Relaxed structures: Ba2ScTaO6

In Ba2ScTaO6, every Ba atom was replaced by Mg, Ca, Sr or Pb. Each began in the structure of Ba2ScTaO6, and the atoms and the lattice relaxed within its symmetry.

Ba2ScTaO6 (Pmm2), relaxed in SCAN (VASP):
{"group": "Pmm2", "cell": {"a": 4.093, "b": 8.288, "c": 4.14}, "sites": [["Ba", "2h", 0.5, 0.2294, 0.4204], ["O", "1a", 0, 0, 0.4293], ["O", "1b", 0, 0.5, 0.4415], ["O", "1c", 0.5, 0, 0.9271], ["O", "1d", 0.5, 0.5, 0.9319], ["O", "2g", 0, 0.2666, 0.9396], ["Sc", "1a", 0, 0, 0.9277], ["Ta", "1b", 0, 0.5, 0.9025]]}

Mg2ScTaO6 (Pmm2), unstable to distortion according to a learned potential, relaxed in PBE (VASP):
{"group": "Pmm2", "cell": {"a": 3.735, "b": 7.728, "c": 4.888}, "sites": [["Mg", "2h", 0.5, 0.202, 0.2155], ["O", "1a", 0, 0, 0.4366], ["O", "1b", 0, 0.5, 0.5567], ["O", "1c", 0.5, 0, 0.971], ["O", "1d", 0.5, 0.5, 0.0648], ["O", "2g", 0, 0.2544, 0.0322], ["Sc", "1a", 0, 0, 0.8305], ["Ta", "1b", 0, 0.5, 0.925]]}

Mg2ScTaO6 (Pmm2), unstable to distortion according to a learned potential, relaxed in SCAN (VASP):
{"group": "Pmm2", "cell": {"a": 3.72, "b": 7.633, "c": 4.75}, "sites": [["Mg", "2h", 0.5, 0.2045, 0.2214], ["O", "1a", 0, 0, 0.4338], ["O", "1b", 0, 0.5, 0.5432], ["O", "1c", 0.5, 0, 0.977], ["O", "1d", 0.5, 0.5, 0.0575], ["O", "2g", 0, 0.2557, 0.0336], ["Sc", "1a", 0, 0, 0.8388], ["Ta", "1b", 0, 0.5, 0.9197]]}

Mg2ScTaO6 (Pmm2), unstable to distortion according to a learned potential, relaxed in LDA (SIESTA) (doubtful: it relaxed to a cell whose proportions differ from the given one's by over 8%):
{"group": "Pmm2", "cell": {"a": 3.774, "b": 7.705, "c": 4.347}, "sites": [["Mg", "2h", 0.5, 0.2041, 0.2431], ["O", "1a", 0, 0, 0.4181], ["O", "1b", 0, 0.5, 0.5119], ["O", "1c", 0.5, 0, 0.9685], ["O", "1d", 0.5, 0.5, 0.0496], ["O", "2g", 0, 0.2559, 0.0296], ["Sc", "1a", 0, 0, 0.8588], ["Ta", "1b", 0, 0.5, 0.9277]]}

Ca2ScTaO6 (Pmm2), unstable to distortion according to a learned potential, relaxed in SCAN (VASP):
{"group": "Pmm2", "cell": {"a": 3.966, "b": 7.973, "c": 4.148}, "sites": [["Ca", "2h", 0.5, 0.2142, 0.3304], ["O", "1a", 0, 0, 0.4208], ["O", "1b", 0, 0.5, 0.4699], ["O", "1c", 0.5, 0, 0.9425], ["O", "1d", 0.5, 0.5, 0.9906], ["O", "2g", 0, 0.2611, 0.9901], ["Sc", "1a", 0, 0, 0.8998], ["Ta", "1b", 0, 0.5, 0.9156]]}

Ca2ScTaO6 (Pmm2), unstable to distortion according to a learned potential, relaxed in LDA (SIESTA):
{"group": "Pmm2", "cell": {"a": 3.925, "b": 7.9, "c": 4.047}, "sites": [["Ca", "2h", 0.5, 0.2125, 0.3359], ["O", "1a", 0, 0, 0.4134], ["O", "1b", 0, 0.5, 0.4652], ["O", "1c", 0.5, 0, 0.934], ["O", "1d", 0.5, 0.5, 0.9996], ["O", "2g", 0, 0.2586, 0.987], ["Sc", "1a", 0, 0, 0.8951], ["Ta", "1b", 0, 0.5, 0.9269]]}

Sr2ScTaO6 (Pmm2), unstable to distortion according to a learned potential, relaxed in SCAN (VASP):
{"group": "Pmm2", "cell": {"a": 4.031, "b": 8.134, "c": 4.065}, "sites": [["O", "1a", 0, 0, 0.4234], ["O", "1b", 0, 0.5, 0.4428], ["O", "1c", 0.5, 0, 0.9224], ["O", "1d", 0.5, 0.5, 0.9465], ["O", "2g", 0, 0.2629, 0.948], ["Sc", "1a", 0, 0, 0.9202], ["Sr", "2h", 0.5, 0.2208, 0.4081], ["Ta", "1b", 0, 0.5, 0.9126]]}

Pb2ScTaO6 (Pmm2), relaxed in LDA (SIESTA):
{"group": "Pmm2", "cell": {"a": 3.991, "b": 8.057, "c": 4.075}, "sites": [["O", "1a", 0, 0, 0.4281], ["O", "1b", 0, 0.5, 0.4433], ["O", "1c", 0.5, 0, 0.9609], ["O", "1d", 0.5, 0.5, 0.9516], ["O", "2g", 0, 0.2604, 0.9647], ["Pb", "2h", 0.5, 0.2227, 0.3743], ["Sc", "1a", 0, 0, 0.9136], ["Ta", "1b", 0, 0.5, 0.9046]]}

Pb2ScTaO6 (Pmm2), held on the lattice of Ba2ScTaO6, relaxed in PBE (VASP):
{"group": "Pmm2", "cell": {"a": 4.126, "b": 8.378, "c": 4.159}, "sites": [["O", "1a", 0, 0, 0.4302], ["O", "1b", 0, 0.5, 0.4596], ["O", "1c", 0.5, 0, 0.9666], ["O", "1d", 0.5, 0.5, 0.9609], ["O", "2g", 0, 0.2637, 0.9727], ["Pb", "2h", 0.5, 0.2215, 0.3483], ["Sc", "1a", 0, 0, 0.911], ["Ta", "1b", 0, 0.5, 0.9098]]}

Pb2ScTaO6 (Pmm2), held on the lattice of Ba2ScTaO6, relaxed in SCAN (VASP):
{"group": "Pmm2", "cell": {"a": 4.093, "b": 8.287, "c": 4.142}, "sites": [["O", "1a", 0, 0, 0.4258], ["O", "1b", 0, 0.5, 0.4649], ["O", "1c", 0.5, 0, 0.9676], ["O", "1d", 0.5, 0.5, 0.9675], ["O", "2g", 0, 0.2636, 0.9784], ["Pb", "2h", 0.5, 0.2212, 0.3411], ["Sc", "1a", 0, 0, 0.9072], ["Ta", "1b", 0, 0.5, 0.9081]]}

Pb2ScTaO6 (Pmm2), held on the lattice of Ba2ScTaO6, relaxed in LDA (SIESTA):
{"group": "Pmm2", "cell": {"a": 4.05, "b": 8.199, "c": 4.049}, "sites": [["O", "1a", 0, 0, 0.4273], ["O", "1b", 0, 0.5, 0.4464], ["O", "1c", 0.5, 0, 0.9573], ["O", "1d", 0.5, 0.5, 0.954], ["O", "2g", 0, 0.2619, 0.964], ["Pb", "2h", 0.5, 0.2219, 0.3699], ["Sc", "1a", 0, 0, 0.9152], ["Ta", "1b", 0, 0.5, 0.912]]}
